Relaxed structures: Ti2NbZn

One point defect at a time was put into Ti2NbZn: Ti vacancy; Zn-on-Ti antisite; Nb vacancy. The perfect cell has 32 atoms. Its lattice was held, and the atoms relaxed.

Ti2NbZn (P4/mmm), relaxed in r2SCAN:
{"group": "P4/mmm", "cell": {"a": 4.065, "c": 3.937}, "sites": [["Nb", "1a", 0, 0, 0], ["Ti", "2e", 0, 0.5, 0.5], ["Zn", "1c", 0.5, 0.5, 0]]}

Ti2NbZn (P4/mmm), relaxed in PBEsol:
{"group": "P4/mmm", "cell": {"a": 4.034, "c": 3.885}, "sites": [["Nb", "1a", 0, 0, 0], ["Ti", "2e", 0, 0.5, 0.5], ["Zn", "1c", 0.5, 0.5, 0]]}

Ti2NbZn (P4/mmm), relaxed in r2SCAN+D3(BJ):
{"group": "P4/mmm", "cell": {"a": 4.037, "c": 3.906}, "sites": [["Nb", "1a", 0, 0, 0], ["Ti", "2e", 0, 0.5, 0.5], ["Zn", "1c", 0.5, 0.5, 0]]}

A neutral Ti vacancy in Ti2NbZn (P4/mmm), 32-atom cell, relaxed in r2SCAN:
{"group": "Immm", "cell": {"a": 8.129, "b": 8.129, "c": 15.747}, "sites": [["Nb", "8m", 0.248, 0.5, 0.1232], ["Nb", "8m", 0.2483, 0, 0.1256], ["Ti", "2b", 0, 0.5, 0.5], ["Ti", "2c", 0, 0, 0.5], ["Ti", "2d", 0, 0.5, 0], ["Ti", "4i", 0, 0, 0.2552], ["Ti", "4j", 0, 0.5, 0.2524], ["Ti", "8k", 0.25, 0.25, 0.25], ["Ti", "8n", 0.2386, 0.2402, 0], ["Zn", "8l", 0, 0.2494, 0.1277], ["Zn", "8l", 0, 0.251, 0.3774]]}

A neutral Ti vacancy in Ti2NbZn (P4/mmm), 32-atom cell, relaxed in PBEsol:
{"group": "Immm", "cell": {"a": 8.067, "b": 8.067, "c": 15.539}, "sites": [["Nb", "8m", 0.2465, 0, 0.1252], ["Nb", "8m", 0.2478, 0.5, 0.1231], ["Ti", "2b", 0, 0.5, 0.5], ["Ti", "2c", 0, 0, 0.5], ["Ti", "2d", 0, 0.5, 0], ["Ti", "4i", 0, 0, 0.2553], ["Ti", "4j", 0, 0.5, 0.2519], ["Ti", "8k", 0.25, 0.25, 0.25], ["Ti", "8n", 0.2405, 0.241, 0], ["Zn", "8l", 0, 0.249, 0.127], ["Zn", "8l", 0, 0.2515, 0.3771]]}

A neutral Ti vacancy in Ti2NbZn (P4/mmm), 32-atom cell, relaxed in r2SCAN+D3(BJ):
{"group": "Immm", "cell": {"a": 8.074, "b": 8.074, "c": 15.624}, "sites": [["Nb", "8m", 0.2471, 0, 0.1253], ["Nb", "8m", 0.2481, 0.5, 0.1231], ["Ti", "2b", 0, 0.5, 0.5], ["Ti", "2c", 0, 0, 0.5], ["Ti", "2d", 0, 0.5, 0], ["Ti", "4i", 0, 0, 0.2554], ["Ti", "4j", 0, 0.5, 0.2521], ["Ti", "8k", 0.25, 0.25, 0.25], ["Ti", "8n", 0.2377, 0.2396, 0], ["Zn", "8l", 0, 0.2493, 0.1276], ["Zn", "8l", 0, 0.2513, 0.3776]]}

A neutral Zn-on-Ti antisite in Ti2NbZn (P4/mmm), 32-atom cell, relaxed in r2SCAN:
{"group": "Immm", "cell": {"a": 8.129, "b": 8.129, "c": 15.747}, "sites": [["Nb", "8m", 0.2466, 0, 0.3763], ["Nb", "8m", 0.2489, 0.5, 0.3749], ["Ti", "2a", 0, 0, 0], ["Ti", "2c", 0, 0, 0.5], ["Ti", "2d", 0, 0.5, 0], ["Ti", "4i", 0, 0, 0.2503], ["Ti", "4j", 0, 0.5, 0.245], ["Ti", "8k", 0.25, 0.25, 0.25], ["Ti", "8n", 0.2489, 0.2561, 0.5], ["Zn", "2b", 0, 0.5, 0.5], ["Zn", "8l", 0, 0.2489, 0.1242], ["Zn", "8l", 0, 0.2519, 0.3744]]}

A neutral Zn-on-Ti antisite in Ti2NbZn (P4/mmm), 32-atom cell, relaxed in PBEsol:
{"group": "Immm", "cell": {"a": 8.067, "b": 8.067, "c": 15.539}, "sites": [["Nb", "8m", 0.2471, 0, 0.3765], ["Nb", "8m", 0.2496, 0.5, 0.3748], ["Ti", "2a", 0, 0, 0], ["Ti", "2c", 0, 0, 0.5], ["Ti", "2d", 0, 0.5, 0], ["Ti", "4i", 0, 0, 0.251], ["Ti", "4j", 0, 0.5, 0.2451], ["Ti", "8k", 0.25, 0.25, 0.25], ["Ti", "8n", 0.2497, 0.2558, 0.5], ["Zn", "2b", 0, 0.5, 0.5], ["Zn", "8l", 0, 0.2488, 0.1245], ["Zn", "8l", 0, 0.2525, 0.3748]]}

A neutral Zn-on-Ti antisite in Ti2NbZn (P4/mmm), 32-atom cell, relaxed in r2SCAN+D3(BJ):
{"group": "Immm", "cell": {"a": 8.074, "b": 8.074, "c": 15.624}, "sites": [["Nb", "8m", 0.2467, 0.5, 0.1236], ["Nb", "8m", 0.2489, 0, 0.1251], ["Ti", "2b", 0, 0.5, 0.5], ["Ti", "2c", 0, 0, 0.5], ["Ti", "2d", 0, 0.5, 0], ["Ti", "4i", 0, 0, 0.2549], ["Ti", "4j", 0, 0.5, 0.2495], ["Ti", "8k", 0.25, 0.25, 0.25], ["Ti", "8n", 0.2489, 0.2439, 0], ["Zn", "2a", 0, 0, 0], ["Zn", "8l", 0, 0.2478, 0.1254], ["Zn", "8l", 0, 0.2512, 0.3757]]}

A neutral Nb vacancy in Ti2NbZn (P4/mmm), 32-atom cell, relaxed in r2SCAN:
{"group": "I4/mmm", "cell": {"a": 8.129, "c": 15.747}, "sites": [["Nb", "2b", 0, 0, 0.5], ["Nb", "4c", 0, 0.5, 0], ["Nb", "4d", 0, 0.5, 0.25], ["Nb", "4e", 0, 0, 0.2521], ["Ti", "16n", 0, 0.244, 0.1222], ["Ti", "16n", 0, 0.254, 0.3765], ["Zn", "8f", 0.25, 0.25, 0.25], ["Zn", "8h", 0.249, 0.249, 0.5]]}

A neutral Nb vacancy in Ti2NbZn (P4/mmm), 32-atom cell, relaxed in PBEsol:
{"group": "I4/mmm", "cell": {"a": 8.067, "c": 15.539}, "sites": [["Nb", "2b", 0, 0, 0.5], ["Nb", "4c", 0, 0.5, 0], ["Nb", "4d", 0, 0.5, 0.25], ["Nb", "4e", 0, 0, 0.2525], ["Ti", "16n", 0, 0.2434, 0.1221], ["Ti", "16n", 0, 0.254, 0.3762], ["Zn", "8f", 0.25, 0.25, 0.25], ["Zn", "8h", 0.2489, 0.2489, 0.5]]}

A neutral Nb vacancy in Ti2NbZn (P4/mmm), 32-atom cell, relaxed in r2SCAN+D3(BJ):
{"group": "I4/mmm", "cell": {"a": 8.074, "c": 15.624}, "sites": [["Nb", "2b", 0, 0, 0.5], ["Nb", "4c", 0, 0.5, 0], ["Nb", "4d", 0, 0.5, 0.25], ["Nb", "4e", 0, 0, 0.2521], ["Ti", "16n", 0, 0.2433, 0.1217], ["Ti", "16n", 0, 0.254, 0.3764], ["Zn", "8f", 0.25, 0.25, 0.25], ["Zn", "8h", 0.2492, 0.2492, 0.5]]}
